Relaxed structures: In5Al3Sb8

In In5Al3Sb8, one Sb atom in 16 (site 4 of 6) was replaced by Ge, Se or Sn. All runs used one cell of 32 atoms, in which the atoms and the lattice relaxed.

In5Al3Sb8 (Amm2), relaxed in r2SCAN (our DFT code):
{"group": "Amm2", "cell": {"a": 4.533, "b": 9.068, "c": 25.62}, "sites": [["Al", "2a", 0, 0, 0.5035], ["Al", "4e", 0.5, 0.2452, 0.6232], ["In", "2a", 0, 0, 0.0035], ["In", "2a", 0, 0, 0.2442], ["In", "2a", 0, 0, 0.7485], ["In", "4e", 0.5, 0.2451, 0.3768], ["Sb", "2b", 0.5, 0, 0.0689], ["Sb", "2b", 0.5, 0, 0.3094], ["Sb", "2b", 0.5, 0, 0.5622], ["Sb", "2b", 0.5, 0, 0.8138], ["Sb", "4d", 0, 0.2399, 0.4424], ["Sb", "4d", 0, 0.2457, 0.6806]]}

In5Al3Sb8 (Amm2), relaxed in PBEsol (our DFT code):
{"group": "Amm2", "cell": {"a": 4.515, "b": 9.03, "c": 25.456}, "sites": [["Al", "2a", 0, 0, 0.5035], ["Al", "4e", 0.5, 0.2451, 0.6232], ["In", "2a", 0, 0, 0.0035], ["In", "2a", 0, 0, 0.2443], ["In", "2a", 0, 0, 0.7485], ["In", "4e", 0.5, 0.2451, 0.3768], ["Sb", "2b", 0.5, 0, 0.0688], ["Sb", "2b", 0.5, 0, 0.3094], ["Sb", "2b", 0.5, 0, 0.5622], ["Sb", "2b", 0.5, 0, 0.8138], ["Sb", "4d", 0, 0.2403, 0.4423], ["Sb", "4d", 0, 0.2456, 0.6807]]}

In5Al3Sb8 (Amm2), relaxed in MS0 (VASP):
{"group": "Amm2", "cell": {"a": 4.528, "b": 9.057, "c": 25.583}, "sites": [["Al", "2a", 0, 0, 0.5031], ["Al", "4e", 0.5, 0.2456, 0.6234], ["In", "2a", 0, 0, 0.0032], ["In", "2a", 0, 0, 0.2447], ["In", "2a", 0, 0, 0.7486], ["In", "4e", 0.5, 0.2454, 0.3766], ["Sb", "2b", 0.5, 0, 0.0682], ["Sb", "2b", 0.5, 0, 0.3096], ["Sb", "2b", 0.5, 0, 0.5622], ["Sb", "2b", 0.5, 0, 0.8138], ["Sb", "4d", 0, 0.2412, 0.4418], ["Sb", "4d", 0, 0.246, 0.6814]]}

In5Al3Sb8 (Amm2), relaxed in LDA (CP2K):
{"group": "Amm2", "cell": {"a": 4.475, "b": 8.95, "c": 25.236}, "sites": [["Al", "2b", 0.5, 0, 0.5034], ["Al", "4d", 0, 0.2452, 0.6233], ["In", "2b", 0.5, 0, 0.0034], ["In", "2b", 0.5, 0, 0.2443], ["In", "2b", 0.5, 0, 0.7486], ["In", "4d", 0, 0.2452, 0.3768], ["Sb", "2a", 0, 0, 0.0688], ["Sb", "2a", 0, 0, 0.3094], ["Sb", "2a", 0, 0, 0.5622], ["Sb", "2a", 0, 0, 0.8138], ["Sb", "4e", 0.5, 0.2401, 0.4423], ["Sb", "4e", 0.5, 0.2457, 0.6807]]}

Ge substituting for Sb (site 4 of 6) in In5Al3Sb8 (Amm2), 1 in 16, relaxed in r2SCAN (our DFT code):
32
Lattice="0 9.0035 0 8.9866 0 0 -4.4933 4.5017 -12.8491" pbc="T T T"
Al -0.014 9.003 -12.762
Al 4.508 9.003 -12.762
In -4.317 4.502 -12.647
In -0.176 4.502 -12.647
Sb 2.247 9.003 -11.253
Sb -2.247 9.003 -11.232
Sb 2.247 4.502 -11.133
Ge -2.247 4.502 -11.011
Al -2.247 6.681 -9.779
Al -2.247 11.326 -9.779
Al 2.247 6.774 -9.696
Al 2.247 11.233 -9.696
Sb -0.019 6.784 -8.238
Sb 4.512 6.784 -8.238
Sb -0.019 11.223 -8.238
Sb 4.512 11.223 -8.238
In -0.004 4.502 -6.583
In 4.498 4.502 -6.583
In 0 9.003 -6.497
In 4.494 9.003 -6.497
Sb 2.247 4.502 -4.902
Sb 6.74 4.502 -4.879
Sb 2.247 9.003 -4.795
Sb 6.74 9.003 -4.797
In 2.247 2.299 -3.157
In 2.247 6.705 -3.157
In 6.74 2.279 -3.144
In 6.74 6.725 -3.144
Sb 0.006 2.309 -1.451
Sb 4.488 2.309 -1.451
Sb 0.006 6.694 -1.451
Sb 4.488 6.694 -1.451

Ge substituting for Sb (site 4 of 6) in In5Al3Sb8 (Amm2), 1 in 16, relaxed in PBEsol (our DFT code):
32
Lattice="0 8.9666 0 8.9458 0 0 -4.4729 4.4833 -12.7724" pbc="T T T"
Al -0.014 8.967 -12.686
Al 4.487 8.967 -12.686
In -4.297 4.483 -12.572
In -0.176 4.483 -12.572
Sb -2.236 8.967 -11.164
Sb 2.236 8.967 -11.186
Sb 2.236 4.483 -11.074
Ge -2.236 4.483 -10.943
Al -2.236 6.659 -9.721
Al -2.236 11.275 -9.721
Al 2.236 6.745 -9.639
Al 2.236 11.188 -9.639
Sb -0.02 6.759 -8.185
Sb 4.493 6.759 -8.185
Sb -0.02 11.174 -8.185
Sb 4.493 11.174 -8.185
In -0.005 4.483 -6.547
In 4.478 4.483 -6.547
In 0.003 8.967 -6.453
In 4.47 8.967 -6.453
Sb 2.236 4.483 -4.875
Sb 6.709 4.483 -4.851
Sb 2.236 8.967 -4.759
Sb 6.709 8.967 -4.768
In 2.236 2.292 -3.137
In 6.709 2.27 -3.128
In 2.236 6.675 -3.137
In 6.709 6.696 -3.128
Sb 0.004 2.295 -1.443
Sb 4.469 2.295 -1.443
Sb 0.004 6.671 -1.443
Sb 4.469 6.671 -1.443

Ge substituting for Sb (site 4 of 6) in In5Al3Sb8 (Amm2), 1 in 16, relaxed in MS0 (VASP):
32
Lattice="0 9.0067 0 8.9535 0 0 -4.4768 4.5033 -12.8399" pbc="T T T"
Al -0.012 9.007 -12.76
Al 4.489 9.007 -12.76
In -4.296 4.503 -12.665
In -0.181 4.503 -12.665
Sb -2.238 9.007 -11.223
Sb 2.238 9.007 -11.241
Sb 2.238 4.503 -11.145
Ge -2.238 4.503 -10.987
Al -2.238 6.692 -9.762
Al -2.238 11.322 -9.762
Al 2.238 6.774 -9.687
Al 2.238 11.239 -9.687
Sb -0.018 6.781 -8.209
Sb 4.495 6.781 -8.209
Sb -0.018 11.232 -8.209
Sb 4.495 11.232 -8.209
In -0.004 4.503 -6.567
In 4.481 4.503 -6.567
In 0 9.007 -6.494
In 4.476 9.007 -6.494
Sb 2.238 4.503 -4.891
Sb 6.715 4.503 -4.868
Sb 2.238 9.007 -4.791
Sb 6.715 9.007 -4.792
In 2.238 2.297 -3.165
In 6.715 2.279 -3.151
In 2.238 6.71 -3.165
In 6.715 6.728 -3.151
Sb 0.006 2.302 -1.46
Sb 4.471 2.302 -1.46
Sb 0.006 6.705 -1.46
Sb 4.471 6.705 -1.46

Ge substituting for Sb (site 4 of 6) in In5Al3Sb8 (Amm2), 1 in 16, relaxed in LDA (CP2K):
32
Lattice="0 8.8867 0 8.8675 0 0 -4.4338 4.4433 -12.6611" pbc="T T T"
Al -0.013 8.887 -12.576
Al 4.447 8.887 -12.576
In -4.258 4.443 -12.464
In -0.175 4.443 -12.464
Sb -2.217 8.887 -11.068
Sb 2.217 8.887 -11.088
Sb 2.217 4.443 -10.977
Ge -2.217 4.443 -10.847
Al -2.217 6.598 -9.636
Al 2.217 6.684 -9.554
Al 2.217 11.089 -9.554
Al -2.217 11.175 -9.636
Sb -0.02 6.697 -8.115
Sb 4.454 6.697 -8.115
Sb -0.02 11.076 -8.115
Sb 4.454 11.076 -8.115
In -0.005 4.443 -6.487
In 4.439 4.443 -6.487
In 0.002 8.887 -6.399
In 4.432 8.887 -6.399
Sb 2.217 4.443 -4.831
Sb 6.651 4.443 -4.806
Sb 2.217 8.887 -4.721
Sb 6.651 8.887 -4.728
In 6.651 2.248 -3.1
In 2.217 2.27 -3.111
In 2.217 6.617 -3.111
In 6.651 6.639 -3.1
Sb 0.005 2.276 -1.43
Sb 4.429 2.276 -1.43
Sb 0.005 6.611 -1.43
Sb 4.429 6.611 -1.43

Se substituting for Sb (site 4 of 6) in In5Al3Sb8 (Amm2), 1 in 16, relaxed in r2SCAN (our DFT code):
32
Lattice="0 9.0812 0 9.0631 0 0 -4.5315 4.5406 -12.757" pbc="T T T"
Al -0.008 9.081 -12.656
Al 4.539 9.081 -12.656
In 0.004 4.541 -12.632
In 4.527 4.541 -12.632
Sb -2.266 9.081 -11.164
Sb 2.266 9.081 -11.165
Se -2.266 4.541 -10.973
Sb 2.266 4.541 -10.945
Al -2.266 6.79 -9.692
Al -2.266 11.372 -9.692
Al 2.266 6.866 -9.594
Al 2.266 11.296 -9.594
Sb -0.032 6.818 -8.181
Sb 4.564 6.818 -8.181
Sb -0.032 11.344 -8.181
Sb 4.564 11.344 -8.181
In -0.018 4.541 -6.504
In 4.55 4.541 -6.504
In -0.044 9.081 -6.471
In 4.575 9.081 -6.471
Sb 2.266 4.541 -4.863
Sb 6.797 4.541 -4.806
Sb 2.266 9.081 -4.827
Sb 6.797 9.081 -4.74
In 2.266 2.288 -3.178
In 2.266 6.793 -3.178
In 6.797 2.291 -3.095
In 6.797 6.791 -3.095
Sb 0.034 2.355 -1.445
Sb 4.497 2.355 -1.445
Sb 0.034 6.727 -1.445
Sb 4.497 6.727 -1.445

Se substituting for Sb (site 4 of 6) in In5Al3Sb8 (Amm2), 1 in 16, relaxed in PBEsol (our DFT code):
32
Lattice="0 9.0458 0 9.0291 0 0 -4.5145 4.5229 -12.6676" pbc="T T T"
Al -0.01 9.046 -12.568
Al 4.524 9.046 -12.568
In 0.008 4.523 -12.543
In 4.507 4.523 -12.543
Sb -2.257 9.046 -11.083
Sb 2.257 9.046 -11.091
Se -2.257 4.523 -10.91
Sb 2.257 4.523 -10.858
Al -2.257 6.758 -9.625
Al -2.257 11.334 -9.625
Al 2.257 6.845 -9.523
Al 2.257 11.247 -9.523
Sb -0.034 6.786 -8.12
Sb 4.548 6.786 -8.12
Sb -0.034 11.305 -8.12
Sb 4.548 11.305 -8.12
In -0.021 4.523 -6.45
In 4.535 4.523 -6.45
In -0.055 9.046 -6.432
In 4.569 9.046 -6.432
Sb 2.257 4.523 -4.826
Sb 6.772 4.523 -4.759
Sb 2.257 9.046 -4.815
Sb 6.772 9.046 -4.701
In 2.257 2.271 -3.166
In 2.257 6.775 -3.166
In 6.772 2.278 -3.065
In 6.772 6.768 -3.065
Sb 0.04 2.342 -1.438
Sb 4.474 2.342 -1.438
Sb 0.04 6.704 -1.438
Sb 4.474 6.704 -1.438

Se substituting for Sb (site 4 of 6) in In5Al3Sb8 (Amm2), 1 in 16, relaxed in MS0 (VASP):
32
Lattice="0 9.0525 0 9.0507 0 0 -4.5253 4.5262 -12.7752" pbc="T T T"
In 0.008 4.526 -12.657
In 4.517 4.526 -12.657
Al -0.009 9.052 -12.692
Al 4.534 9.052 -12.692
Sb -2.263 9.052 -11.183
Sb 2.263 9.052 -11.192
Se -2.263 4.526 -10.984
Sb 2.263 4.526 -10.977
Al -2.263 6.761 -9.679
Al -2.263 11.344 -9.679
Al 2.263 6.844 -9.608
Al 2.263 11.261 -9.608
Sb -0.025 6.793 -8.168
Sb 4.55 6.793 -8.168
Sb -0.025 11.312 -8.168
Sb 4.55 11.312 -8.168
In -0.007 4.526 -6.495
In 4.532 4.526 -6.495
In -0.054 9.052 -6.474
In 4.579 9.052 -6.474
Sb 2.263 4.526 -4.852
Sb 2.263 9.052 -4.851
Sb 6.788 4.526 -4.822
Sb 6.788 9.052 -4.742
In 2.263 2.267 -3.188
In 2.263 6.785 -3.188
In 6.788 2.292 -3.111
In 6.788 6.761 -3.111
Sb 0.033 2.335 -1.467
Sb 4.492 2.335 -1.467
Sb 0.033 6.717 -1.467
Sb 4.492 6.717 -1.467

Se substituting for Sb (site 4 of 6) in In5Al3Sb8 (Amm2), 1 in 16, relaxed in LDA (CP2K):
32
Lattice="0 8.9669 0 8.9478 0 0 -4.4739 4.4834 -12.5577" pbc="T T T"
Al -0.008 8.967 -12.46
Al 4.482 8.967 -12.46
In 0.003 4.483 -12.436
In 4.471 4.483 -12.436
Sb -2.237 8.967 -10.989
Sb 2.237 8.967 -10.992
Se -2.237 4.483 -10.815
Sb 2.237 4.483 -10.771
Al -2.237 6.705 -9.54
Al -2.237 11.228 -9.54
Al 2.237 6.781 -9.442
Al 2.237 11.152 -9.442
Sb -0.032 6.729 -8.049
Sb 4.506 6.729 -8.049
Sb -0.032 11.205 -8.049
Sb 4.506 11.205 -8.049
In -0.02 4.483 -6.395
In 4.494 4.483 -6.395
In -0.049 8.967 -6.373
In 4.523 8.967 -6.373
Sb 2.237 4.483 -4.785
Sb 2.237 8.967 -4.764
Sb 6.711 4.483 -4.72
Sb 6.711 8.967 -4.664
In 2.237 2.254 -3.134
In 2.237 6.713 -3.134
In 6.711 2.258 -3.042
In 6.711 6.709 -3.042
Sb 0.037 2.323 -1.425
Sb 4.437 2.323 -1.425
Sb 0.037 6.644 -1.425
Sb 4.437 6.644 -1.425

Sn substituting for Sb (site 4 of 6) in In5Al3Sb8 (Amm2), 1 in 16, relaxed in r2SCAN (our DFT code):
32
Lattice="0 9.0625 0 8.995 0 0 -4.4975 4.5312 -12.9233" pbc="T T T"
In -4.42 4.531 -12.845
In -0.078 4.531 -12.845
Al 0.001 9.062 -12.831
Al 4.497 9.062 -12.831
Sb -2.249 9.062 -11.311
Sb 2.249 9.062 -11.311
Sb 2.249 4.531 -11.175
Sn -2.249 4.531 -11.059
Al 2.249 6.834 -9.751
Al 2.249 11.29 -9.751
Al -2.249 6.851 -9.741
Al -2.249 11.274 -9.741
Sb 0.007 6.857 -8.249
Sb 4.491 6.857 -8.249
Sb 0.007 11.268 -8.249
Sb 4.491 11.268 -8.249
In 0.008 4.531 -6.64
In 4.489 4.531 -6.64
In 0.032 9.062 -6.481
In 4.465 9.062 -6.481
Sb 6.746 4.531 -4.962
Sb 2.249 4.531 -4.936
Sb 2.249 9.062 -4.752
Sb 6.746 9.062 -4.822
In 2.249 2.336 -3.168
In 6.746 2.32 -3.215
In 2.249 6.727 -3.168
In 6.746 6.742 -3.215
Sb -0.018 2.36 -1.489
Sb 4.516 2.36 -1.489
Sb -0.018 6.703 -1.489
Sb 4.516 6.703 -1.489

Sn substituting for Sb (site 4 of 6) in In5Al3Sb8 (Amm2), 1 in 16, relaxed in PBEsol (our DFT code):
32
Lattice="0 9.024 0 8.9514 0 0 -4.4757 4.512 -12.8471" pbc="T T T"
In -4.394 4.512 -12.768
In -0.082 4.512 -12.768
Al 0.002 9.024 -12.757
Al 4.473 9.024 -12.757
Sb -2.238 9.024 -11.247
Sb 2.238 9.024 -11.244
Sb 2.238 4.512 -11.116
Sn -2.238 4.512 -10.988
Al -2.238 6.826 -9.683
Al 2.238 6.804 -9.695
Al -2.238 11.222 -9.683
Al 2.238 11.244 -9.695
Sb 0.007 6.83 -8.197
Sb 4.469 6.83 -8.197
Sb 0.007 11.218 -8.197
Sb 4.469 11.218 -8.197
In 0.008 4.512 -6.604
In 4.468 4.512 -6.604
In 0.037 9.024 -6.439
In 4.439 9.024 -6.439
Sb 2.238 4.512 -4.909
Sb 6.714 4.512 -4.935
Sb 6.714 9.024 -4.795
Sb 2.238 9.024 -4.714
In 6.714 2.31 -3.201
In 6.714 6.714 -3.201
In 2.238 2.33 -3.148
In 2.238 6.694 -3.148
Sb -0.02 2.345 -1.481
Sb 4.496 2.345 -1.481
Sb -0.02 6.679 -1.481
Sb 4.496 6.679 -1.481

Sn substituting for Sb (site 4 of 6) in In5Al3Sb8 (Amm2), 1 in 16, relaxed in MS0 (VASP):
32
Lattice="0 9.0466 0 8.9798 0 0 -4.4899 4.5233 -12.9091" pbc="T T T"
In -4.429 4.523 -12.838
In -0.061 4.523 -12.838
Al -0.001 9.047 -12.827
Al 4.491 9.047 -12.827
Sb -2.245 9.047 -11.296
Sb 2.245 9.047 -11.301
Sb 2.245 4.523 -11.17
Sn -2.245 4.523 -11.09
Al -2.245 6.83 -9.732
Al 2.245 6.824 -9.73
Al -2.245 11.264 -9.732
Al 2.245 11.269 -9.73
Sb 0.003 6.842 -8.221
Sb 4.487 6.842 -8.221
Sb 0.003 11.251 -8.221
Sb 4.487 11.251 -8.221
In 0.011 4.523 -6.618
In 4.479 4.523 -6.618
In 0.033 9.047 -6.466
In 4.457 9.047 -6.466
Sb 6.735 4.523 -4.957
Sb 2.245 4.523 -4.916
Sb 2.245 9.047 -4.75
Sb 6.735 9.047 -4.815
In 2.245 2.32 -3.164
In 6.735 2.319 -3.219
In 2.245 6.726 -3.164
In 6.735 6.728 -3.219
Sb -0.021 2.343 -1.499
Sb 4.511 2.343 -1.499
Sb -0.021 6.703 -1.499
Sb 4.511 6.703 -1.499

Sn substituting for Sb (site 4 of 6) in In5Al3Sb8 (Amm2), 1 in 16, relaxed in LDA (CP2K):
32
Lattice="0 8.9434 0 8.8734 0 0 -4.4367 4.4717 -12.7278" pbc="T T T"
In -4.355 4.472 -12.646
In -0.081 4.472 -12.646
Al 0 8.943 -12.636
Al 4.437 8.943 -12.636
Sb -2.218 8.943 -11.136
Sb 2.218 8.943 -11.138
Sb 2.218 4.472 -11.011
Sn -2.218 4.472 -10.897
Al 2.218 6.742 -9.602
Al -2.218 6.751 -9.602
Al -2.218 11.136 -9.602
Al 2.218 11.145 -9.602
Sb 0.003 6.766 -8.123
Sb 4.433 6.766 -8.123
Sb 0.003 11.121 -8.123
Sb 4.433 11.121 -8.123
In 0.008 4.472 -6.539
In 4.429 4.472 -6.539
In 0.033 8.943 -6.384
In 4.404 8.943 -6.384
Sb 2.218 4.472 -4.86
Sb 6.655 4.472 -4.885
Sb 2.218 8.943 -4.678
Sb 6.655 8.943 -4.75
In 6.655 2.288 -3.168
In 6.655 6.656 -3.168
In 2.218 2.305 -3.12
In 2.218 6.639 -3.12
Sb -0.018 2.325 -1.465
Sb 4.455 2.325 -1.465
Sb -0.018 6.619 -1.465
Sb 4.455 6.619 -1.465
